Relaxed structures from a DFT study of SiGe (F-43m) with Bi on 3.7% of the Ge sites (8.7×10²⁰ cm⁻³); ordered alloy, periodic array of neutral dopants, at the undoped r2SCAN lattice

They can include metastable forms, forms that only their symmetry keeps from distorting, and reference structures, such as a clean host or a free molecule. Many lattices were held, and may come from another functional.

A doped cell (BiGe26Si27), relaxed in r2SCAN on the undoped crystal's lattice:
{"group": "F-43m", "cell": {"a": 16.64}, "sites": [["Bi", "4a", 0, 0, 0], ["Ge", "16e", 0.1665, 0.1665, 0.6665], ["Ge", "16e", 0.1667, 0.1667, 0.3333], ["Ge", "24f", 0, 0, 0.3337], ["Ge", "48h", 0.001, 0.1683, 0.1683], ["Si", "4c", 0.25, 0.25, 0.25], ["Si", "16e", 0.0833, 0.0833, 0.5833], ["Si", "16e", 0.091, 0.091, 0.909], ["Si", "24g", 0.0837, 0.25, 0.75], ["Si", "48h", 0.0832, 0.0832, 0.2505]]}
